Relaxed structures: HfZrPdS6

Biaxial strain was applied to HfZrPdS6 in the (010) plane. Positive strain is tensile. Indices refer to the conventional cell of the ordered crystal (P1). The atoms and the rest of the lattice relaxed, so that the only stress is the imposed one.

HfZrPdS6 (P1), relaxed in HSE06+D3 (VASP):
9
Lattice="0.4044 -3.4015 -0.0145 1.1899 1.7298 5.6347 -9.8873 -0.0062 0.001" pbc="T T T"
Pd -9.478 -3.403 -0.01
Hf -6.976 -1.4 0.331
S -4.809 -3.012 0.914
S -1.913 -0.202 1.357
S -8.337 0.142 1.736
S 0.068 -1.815 3.883
S -6.365 -1.471 4.276
S -3.521 1.32 4.701
Zr -1.323 -0.278 5.283

HfZrPdS6 (P1), relaxed in rev-vdW-DF2 (VASP):
9
Lattice="0.4034 -3.4237 0.0003 1.1977 1.7191 5.3286 -9.9533 -0.0169 0.0048" pbc="T T T"
Pd 0.405 -3.419 0.007
Hf -6.993 -1.434 0.358
S -4.836 -3.019 0.954
S -1.948 -0.19 1.37
S -8.382 0.117 1.734
S 0.057 -1.834 3.598
S -6.393 -1.528 3.979
S -3.554 1.285 4.371
Zr -1.363 -0.287 4.965

HfZrPdS6 (P1), relaxed in r2SCAN+D3(BJ) (VASP):
9
Lattice="0.4037 -3.4174 -0.0056 1.1988 1.7253 5.4428 -9.9395 -0.0143 -0.0011" pbc="T T T"
Pd -9.532 -3.427 0
Hf -6.999 -1.424 0.336
S -4.84 -3.029 0.928
S -1.931 -0.194 1.366
S -8.371 0.127 1.721
S 0.065 -1.827 3.712
S -6.391 -1.507 4.087
S -3.54 1.305 4.498
Zr -1.343 -0.281 5.089

HfZrPdS6 (P1), -2% biaxial strain in the (010) plane, relaxed in HSE06+D3 (VASP):
9
Lattice="0.3962 -3.3336 -0.0194 1.1434 1.7025 5.7962 -9.6894 -0.0065 0.0403" pbc="T T T"
Pd -9.29 -3.335 0.025
Hf -6.846 -1.373 0.365
S -4.691 -2.947 0.937
S -1.878 -0.201 1.384
S -8.182 0.135 1.81
S 0.056 -1.768 4.004
S -6.259 -1.431 4.446
S -3.493 1.297 4.874
Zr -1.309 -0.266 5.445

HfZrPdS6 (P1), -2% biaxial strain in the (010) plane, relaxed in rev-vdW-DF2 (VASP):
9
Lattice="0.3954 -3.3555 -0.0047 1.1671 1.6926 5.5519 -9.7555 -0.0166 0.0161" pbc="T T T"
Pd 0.397 -3.35 0.001
Hf -6.878 -1.396 0.351
S -4.733 -2.957 0.959
S -1.904 -0.193 1.405
S -8.229 0.122 1.788
S 0.062 -1.796 3.773
S -6.279 -1.482 4.174
S -3.495 1.264 4.594
Zr -1.319 -0.285 5.203

HfZrPdS6 (P1), -2% biaxial strain in the (010) plane, relaxed in r2SCAN+D3(BJ) (VASP):
9
Lattice="0.3953 -3.3491 -0.0104 1.1622 1.6982 5.6229 -9.7408 -0.0152 0.0212" pbc="T T T"
Pd -9.343 -3.359 0.017
Hf -6.874 -1.392 0.347
S -4.729 -2.965 0.941
S -1.891 -0.196 1.396
S -8.216 0.125 1.781
S 0.062 -1.785 3.849
S -6.279 -1.464 4.256
S -3.494 1.282 4.681
Zr -1.314 -0.275 5.276

HfZrPdS6 (P1), -1% biaxial strain in the (010) plane, relaxed in HSE06+D3 (VASP):
9
Lattice="0.4002 -3.3676 -0.0166 1.1685 1.7165 5.7205 -9.7882 -0.0066 0.0165" pbc="T T T"
Pd -9.384 -3.37 0.004
Hf -6.911 -1.387 0.344
S -4.75 -2.98 0.924
S -1.896 -0.201 1.37
S -8.26 0.138 1.769
S 0.064 -1.792 3.949
S -6.31 -1.451 4.363
S -3.505 1.309 4.79
Zr -1.314 -0.271 5.369

HfZrPdS6 (P1), -1% biaxial strain in the (010) plane, relaxed in rev-vdW-DF2 (VASP):
9
Lattice="0.3994 -3.3897 -0.0009 1.1868 1.7051 5.4475 -9.8551 -0.0168 0.002" pbc="T T T"
Pd 0.401 -3.385 0.005
Hf -6.937 -1.415 0.345
S -4.786 -2.989 0.953
S -1.926 -0.191 1.388
S -8.306 0.12 1.753
S 0.064 -1.816 3.694
S -6.332 -1.507 4.076
S -3.518 1.274 4.486
Zr -1.335 -0.287 5.094

HfZrPdS6 (P1), -1% biaxial strain in the (010) plane, relaxed in r2SCAN+D3(BJ) (VASP):
9
Lattice="0.3993 -3.3833 -0.0072 1.1839 1.7116 5.5368 -9.8403 -0.0154 0.0034" pbc="T T T"
Pd -9.438 -3.393 0.003
Hf -6.937 -1.409 0.335
S -4.786 -2.998 0.932
S -1.911 -0.195 1.381
S -8.294 0.126 1.744
S 0.066 -1.806 3.786
S -6.332 -1.487 4.17
S -3.512 1.293 4.59
Zr -1.325 -0.278 5.188

HfZrPdS6 (P1), +1% biaxial strain in the (010) plane, relaxed in HSE06+D3 (VASP):
9
Lattice="0.4083 -3.4356 -0.0138 1.2059 1.7455 5.5456 -9.986 -0.0066 -0.0056" pbc="T T T"
Pd -9.572 -3.438 -0.015
Hf -7.041 -1.414 0.327
S -4.867 -3.045 0.908
S -1.931 -0.202 1.344
S -8.415 0.145 1.712
S 0.067 -1.837 3.814
S -6.426 -1.489 4.193
S -3.544 1.334 4.613
Zr -1.337 -0.282 5.191

HfZrPdS6 (P1), +1% biaxial strain in the (010) plane, relaxed in rev-vdW-DF2 (VASP):
9
Lattice="0.4075 -3.4583 0.0001 1.1971 1.7354 5.1653 -10.0543 -0.017 0.0288" pbc="T T T"
Pd 0.409 -3.455 0.006
Hf -7.042 -1.455 0.4
S -4.878 -3.049 0.966
S -1.975 -0.19 1.348
S -8.46 0.111 1.732
S 0.038 -1.846 3.46
S -6.463 -1.547 3.862
S -3.61 1.298 4.22
Zr -1.41 -0.284 4.783

HfZrPdS6 (P1), +1% biaxial strain in the (010) plane, relaxed in r2SCAN+D3(BJ) (VASP):
9
Lattice="0.4074 -3.4517 -0.0049 1.2084 1.7407 5.3271 -10.0391 -0.0155 0.0041" pbc="T T T"
Pd -9.628 -3.463 0.006
Hf -7.058 -1.442 0.351
S -4.893 -3.062 0.929
S -1.953 -0.194 1.35
S -8.449 0.125 1.706
S 0.057 -1.845 3.618
S -6.455 -1.528 3.994
S -3.575 1.318 4.387
Zr -1.37 -0.283 4.964

HfZrPdS6 (P1), +2% biaxial strain in the (010) plane, relaxed in HSE06+D3 (VASP):
9
Lattice="0.4122 -3.4697 -0.0127 1.2169 1.7595 5.4192 -10.0846 -0.0066 -0.0028" pbc="T T T"
Pd -9.666 -3.473 -0.011
Hf -7.102 -1.43 0.337
S -4.922 -3.078 0.907
S -1.951 -0.201 1.331
S -8.491 0.144 1.695
S 0.061 -1.856 3.709
S -6.489 -1.511 4.084
S -3.574 1.346 4.49
Zr -1.36 -0.285 5.058

HfZrPdS6 (P1), +2% biaxial strain in the (010) plane, relaxed in rev-vdW-DF2 (VASP) (doubtful: it relaxed to a cell whose proportions differ from the given one's by over 8%):
9
Lattice="0.4116 -3.4925 -0.0033 1.1896 1.7554 4.9793 -10.1538 -0.0172 0.066" pbc="T T T"
Pd 0.002 0.002 0.005
Hf -7.082 -1.475 0.465
S -4.912 -3.076 0.983
S -2.004 -0.196 1.323
S -8.537 0.106 1.739
S 0.011 -1.856 3.299
S -6.534 -1.556 3.735
S -3.681 1.314 4.052
Zr -1.472 -0.279 4.568

HfZrPdS6 (P1), +2% biaxial strain in the (010) plane, relaxed in r2SCAN+D3(BJ) (VASP):
9
Lattice="0.4114 -3.4858 -0.0051 1.2086 1.7564 5.1697 -10.1383 -0.0156 0.0264" pbc="T T T"
Pd -9.723 -3.498 0.028
Hf -7.11 -1.462 0.391
S -4.938 -3.092 0.94
S -1.979 -0.193 1.33
S -8.526 0.119 1.705
S 0.04 -1.858 3.484
S -6.524 -1.548 3.878
S -3.627 1.331 4.242
Zr -1.413 -0.281 4.788

HfZrPdS6 (P1), +2% biaxial strain in the (010) plane, other dimensions held, relaxed in HSE06+D3 (VASP):
9
Lattice="0.4123 -3.4697 -0.0157 1.2138 1.7653 5.6403 -10.0849 -0.0067 0.001" pbc="T T T"
Pd -9.666 -3.472 -0.012
Hf -7.122 -1.418 0.326
S -4.935 -3.083 0.905
S -1.939 -0.21 1.339
S -8.498 0.157 1.713
S 0.062 -1.864 3.911
S -6.502 -1.496 4.296
S -3.564 1.355 4.717
Zr -1.343 -0.291 5.292

HfZrPdS6 (P1), +2% biaxial strain in the (010) plane, other dimensions held, relaxed in rev-vdW-DF2 (VASP):
9
Lattice="0.4116 -3.4925 0.0005 1.2219 1.7535 5.3255 -10.1538 -0.0172 0.0049" pbc="T T T"
Pd -9.739 -3.506 0.01
Hf -7.137 -1.456 0.36
S -4.959 -3.088 0.945
S -1.976 -0.196 1.349
S -8.545 0.129 1.714
S 0.052 -1.88 3.616
S -6.529 -1.557 3.995
S -3.603 1.318 4.379
Zr -1.387 -0.299 4.96

HfZrPdS6 (P1), +2% biaxial strain in the (010) plane, other dimensions held, relaxed in r2SCAN+D3(BJ) (VASP):
9
Lattice="0.4114 -3.4858 -0.0063 1.2226 1.7607 5.4417 -10.1385 -0.0157 -0.0005" pbc="T T T"
Pd -9.722 -3.497 -0.002
Hf -7.146 -1.445 0.336
S -4.967 -3.102 0.92
S -1.958 -0.2 1.347
S -8.534 0.139 1.702
S 0.06 -1.873 3.731
S -6.528 -1.535 4.103
S -3.585 1.341 4.508
Zr -1.364 -0.292 5.087
